Relaxed structures: BaSiF6

One point defect at a time was put into BaSiF6: F vacancy; Ba vacancy; Ba interstitial. The perfect cell has 32 atoms. Its lattice was held, and the atoms relaxed.

BaSiF6 (Fm-3m), relaxed in r2SCAN:
{"group": "Fm-3m", "cell": {"a": 8.567}, "sites": [["Ba", "4a", 0, 0, 0], ["F", "24e", 0, 0, 0.3023], ["Si", "4b", 0, 0, 0.5]]}

BaSiF6 (Fm-3m), relaxed in r2SCAN+D3(BJ):
{"group": "Fm-3m", "cell": {"a": 8.547}, "sites": [["Ba", "4a", 0, 0, 0], ["F", "24e", 0, 0, 0.302], ["Si", "4b", 0, 0, 0.5]]}

A neutral F vacancy in BaSiF6 (Fm-3m), 32-atom cell, spin-polarized, relaxed in r2SCAN:
{"group": "P4mm", "cell": {"a": 8.567, "c": 8.567}, "sites": [["Ba", "1a", 0, 0, 0.003], ["Ba", "1b", 0.5, 0.5, 0.0041], ["Ba", "2c", 0, 0.5, 0.5014], ["F", "1a", 0, 0, 0.3052], ["F", "1a", 0, 0, 0.7009], ["F", "1b", 0.5, 0.5, 0.6907], ["F", "2c", 0, 0.5, 0.1988], ["F", "2c", 0, 0.5, 0.8042], ["F", "4e", 0, 0.1976, 0.5031], ["F", "4e", 0, 0.3025, 0.0015], ["F", "4f", 0.1984, 0.5, 0.0015], ["F", "4f", 0.3001, 0.5, 0.491], ["Si", "1a", 0, 0, 0.5031], ["Si", "1b", 0.5, 0.5, 0.4924], ["Si", "2c", 0, 0.5, 0.0015]]}

A neutral F vacancy in BaSiF6 (Fm-3m), 32-atom cell, spin-polarized, relaxed in PBEsol:
{"group": "P4mm", "cell": {"a": 8.53, "c": 8.53}, "sites": [["Ba", "1a", 0, 0, 0.0037], ["Ba", "1b", 0.5, 0.5, 0.0018], ["Ba", "2c", 0, 0.5, 0.5014], ["F", "1a", 0, 0, 0.3042], ["F", "1a", 0, 0, 0.7036], ["F", "1b", 0.5, 0.5, 0.6916], ["F", "2c", 0, 0.5, 0.2005], ["F", "2c", 0, 0.5, 0.8026], ["F", "4e", 0, 0.1994, 0.5039], ["F", "4e", 0, 0.3007, 0.0016], ["F", "4f", 0.2003, 0.5, 0.0016], ["F", "4f", 0.298, 0.5, 0.4897], ["Si", "1a", 0, 0, 0.5039], ["Si", "1b", 0.5, 0.5, 0.4914], ["Si", "2c", 0, 0.5, 0.0016]]}

A neutral F vacancy in BaSiF6 (Fm-3m), 32-atom cell, spin-polarized, relaxed in r2SCAN+D3(BJ):
{"group": "P4mm", "cell": {"a": 8.547, "c": 8.547}, "sites": [["Ba", "1a", 0, 0, 0.0033], ["Ba", "1b", 0.5, 0.5, 0.0048], ["Ba", "2c", 0, 0.5, 0.5016], ["F", "1a", 0, 0, 0.3052], ["F", "1a", 0, 0, 0.7016], ["F", "1b", 0.5, 0.5, 0.6901], ["F", "2c", 0, 0.5, 0.1992], ["F", "2c", 0, 0.5, 0.8041], ["F", "4e", 0, 0.1979, 0.5034], ["F", "4e", 0, 0.3022, 0.0016], ["F", "4f", 0.1987, 0.5, 0.0016], ["F", "4f", 0.2999, 0.5, 0.4899], ["Si", "1a", 0, 0, 0.5035], ["Si", "1b", 0.5, 0.5, 0.4914], ["Si", "2c", 0, 0.5, 0.0017]]}

A neutral Ba vacancy in BaSiF6 (Fm-3m), 32-atom cell, spin-polarized, relaxed in r2SCAN:
{"group": "Pm-3m", "cell": {"a": 8.567}, "sites": [["Ba", "3c", 0, 0.5, 0.5], ["F", "6e", 0, 0, 0.306], ["F", "6f", 0.3023, 0.5, 0.5], ["F", "12h", 0, 0.1979, 0.5], ["Si", "1b", 0.5, 0.5, 0.5], ["Si", "3d", 0, 0, 0.5]]}

A neutral Ba vacancy in BaSiF6 (Fm-3m), 32-atom cell, spin-polarized, relaxed in PBEsol:
{"group": "Pm-3m", "cell": {"a": 8.53}, "sites": [["Ba", "3c", 0, 0.5, 0.5], ["F", "6e", 0, 0, 0.3046], ["F", "6f", 0.3005, 0.5, 0.5], ["F", "12h", 0, 0.1999, 0.5], ["Si", "1b", 0.5, 0.5, 0.5], ["Si", "3d", 0, 0, 0.5]]}

A neutral Ba vacancy in BaSiF6 (Fm-3m), 32-atom cell, spin-polarized, relaxed in r2SCAN+D3(BJ):
{"group": "Pm-3m", "cell": {"a": 8.547}, "sites": [["Ba", "3c", 0, 0.5, 0.5], ["F", "6e", 0, 0, 0.3055], ["F", "6f", 0.302, 0.5, 0.5], ["F", "12h", 0, 0.1982, 0.5], ["Si", "1b", 0.5, 0.5, 0.5], ["Si", "3d", 0, 0, 0.5]]}

A neutral Ba interstitial in BaSiF6 (Fm-3m), 32-atom cell, relaxed in r2SCAN:
{"group": "P-43m", "cell": {"a": 8.567}, "sites": [["Ba", "1a", 0, 0, 0], ["Ba", "4e", 0.2926, 0.2926, 0.7074], ["F", "12i", 0.0264, 0.224, 0.224], ["F", "12i", 0.2224, 0.2224, 0.4226], ["Si", "4e", 0.227, 0.227, 0.227]]}

A neutral Ba interstitial in BaSiF6 (Fm-3m), 32-atom cell, relaxed in PBEsol:
{"group": "P-43m", "cell": {"a": 8.53}, "sites": [["Ba", "1a", 0, 0, 0], ["Ba", "4e", 0.2928, 0.2928, 0.7072], ["F", "12i", 0.025, 0.2243, 0.2243], ["F", "12i", 0.2227, 0.2227, 0.4249], ["Si", "4e", 0.2273, 0.2273, 0.2273]]}

A neutral Ba interstitial in BaSiF6 (Fm-3m), 32-atom cell, relaxed in r2SCAN+D3(BJ):
{"group": "P-43m", "cell": {"a": 8.547}, "sites": [["Ba", "1a", 0, 0, 0], ["Ba", "4e", 0.2925, 0.2925, 0.7075], ["F", "12i", 0.0259, 0.224, 0.224], ["F", "12i", 0.2221, 0.2221, 0.4228], ["Si", "4e", 0.2269, 0.2269, 0.2269]]}
